Relaxed structures: KNa2

Films of KNa2 with (10-10) faces were cut to different thicknesses. Each has the bulk's composition, and bare surfaces. The in-plane lattice was held at the bulk's, and all atoms relaxed.

The (10-10) surface of KNa2 (P63/mmc), 6.3 Å film, relaxed in r2SCAN:
12
Lattice="7.4543 0 0 0 12.3046 0 0 0 17.2491" pbc="T T F"
K 0 0.675 6.458
Na 3.727 3.076 6.452
K 0 5.477 6.458
Na 1.835 9.228 7.671
Na 5.619 9.228 7.671
Na 3.727 0 8.625
Na 3.727 6.152 8.625
Na 1.835 3.076 9.578
Na 5.619 3.076 9.578
K 0 6.827 10.791
Na 3.727 9.228 10.797
K 0 11.63 10.791

The (10-10) surface of KNa2 (P63/mmc), 6.3 Å film, relaxed in PBEsol:
12
Lattice="7.3207 0 0 0 12.0835 0 0 0 17.2491" pbc="T T F"
K 0 0.674 6.498
Na 3.66 3.021 6.486
K 0 5.368 6.498
Na 1.79 9.063 7.655
Na 5.531 9.063 7.655
Na 3.66 0 8.625
Na 3.66 6.042 8.625
Na 1.79 3.021 9.594
Na 5.531 3.021 9.594
K 0 6.715 10.751
Na 3.66 9.063 10.763
K 0 11.41 10.751

The (10-10) surface of KNa2 (P63/mmc), 12.7 Å film, relaxed in r2SCAN:
24
Lattice="7.4543 0 0 0 12.3046 0 0 0 23.589" pbc="T T F"
K 0 0.686 6.418
K 0 5.466 6.418
Na 3.727 3.076 6.458
Na 1.846 9.228 7.515
Na 5.608 9.228 7.515
Na 3.727 6.163 8.534
Na 3.727 12.294 8.534
Na 1.854 3.076 9.6
Na 5.601 3.076 9.6
K 0 6.931 10.723
Na 3.727 9.228 10.725
K 0 11.526 10.723
K 3.727 0.778 12.866
Na 0 3.076 12.864
K 3.727 5.374 12.866
Na 1.873 9.228 13.989
Na 5.581 9.228 13.989
Na 0 0.011 15.055
Na 0 6.142 15.055
Na 1.881 3.076 16.074
Na 5.574 3.076 16.074
Na 0 9.228 17.131
K 3.727 6.839 17.171
K 3.727 11.618 17.171

The (10-10) surface of KNa2 (P63/mmc), 12.7 Å film, relaxed in PBEsol:
24
Lattice="7.3207 0 0 0 12.0835 0 0 0 23.589" pbc="T T F"
K 0 0.682 6.5
Na 3.66 3.021 6.528
K 0 5.36 6.5
Na 1.804 9.063 7.565
Na 5.516 9.063 7.565
Na 3.66 6.057 8.578
Na 3.66 12.069 8.578
Na 1.822 3.021 9.641
Na 5.499 3.021 9.641
K 0 6.807 10.732
Na 3.66 9.063 10.739
K 0 11.318 10.732
K 3.66 0.765 12.857
Na 0 3.021 12.85
K 3.66 5.277 12.857
Na 1.839 9.063 13.948
Na 5.482 9.063 13.948
Na 0 0.015 15.011
Na 0 6.027 15.011
Na 1.856 3.021 16.024
Na 5.465 3.021 16.024
K 3.66 6.724 17.089
Na 0 9.063 17.061
K 3.66 11.401 17.089

The (10-10) surface of KNa2 (P63/mmc), 19.0 Å film, relaxed in r2SCAN:
36
Lattice="7.4543 0 0 0 12.3046 0 0 0 29.9289" pbc="T T F"
K 0 0.699 6.381
Na 3.727 3.076 6.389
K 0 5.453 6.381
Na 1.837 9.228 7.523
Na 5.617 9.228 7.523
Na 3.727 0.003 8.495
Na 3.727 6.15 8.495
Na 1.857 3.076 9.544
Na 5.598 3.076 9.544
K 0 6.918 10.67
Na 3.727 9.228 10.682
K 0 11.538 10.67
K 3.727 0.776 12.803
Na 0 3.076 12.794
K 3.727 5.377 12.803
Na 1.863 9.228 13.907
Na 5.591 9.228 13.907
Na 0 0 14.964
Na 0 6.152 14.964
Na 1.863 3.076 16.022
Na 5.591 3.076 16.022
K 3.727 6.928 17.126
Na 0 9.228 17.135
K 3.727 11.529 17.126
Na 3.727 3.076 19.247
K 0 0.766 19.259
K 0 5.386 19.259
Na 1.857 9.228 20.385
Na 5.598 9.228 20.385
Na 3.727 6.155 21.434
Na 3.727 12.302 21.434
Na 1.837 3.076 22.406
Na 5.617 3.076 22.406
K 0 6.851 23.548
Na 3.727 9.228 23.54
K 0 11.606 23.548

The (10-10) surface of KNa2 (P63/mmc), 19.0 Å film, relaxed in PBEsol:
36
Lattice="7.3207 0 0 0 12.0835 0 0 0 29.9289" pbc="T T F"
K 0 0.697 6.447
K 0 5.344 6.447
Na 3.66 3.021 6.452
Na 1.794 9.063 7.559
Na 5.527 9.063 7.559
Na 3.66 -0.001 8.531
Na 3.66 6.043 8.531
Na 1.818 3.021 9.586
Na 5.502 3.021 9.586
K 0 6.795 10.682
Na 3.66 9.063 10.698
K 0 11.33 10.682
K 3.66 0.759 12.814
Na 0 3.021 12.802
K 3.66 5.283 12.814
Na 1.834 9.063 13.901
Na 5.487 9.063 13.901
Na 0 0 14.964
Na 0 6.042 14.964
Na 1.834 3.021 16.028
Na 5.487 3.021 16.028
K 3.66 6.801 17.115
Na 0 9.063 17.127
K 3.66 11.325 17.115
K 0 0.754 19.247
Na 3.66 3.021 19.231
K 0 5.288 19.247
Na 1.818 9.063 20.343
Na 5.502 9.063 20.343
Na 3.66 0.001 21.398
Na 3.66 6.041 21.398
Na 1.794 3.021 22.37
Na 5.527 3.021 22.37
K 0 6.739 23.482
Na 3.66 9.063 23.477
K 0 11.386 23.482
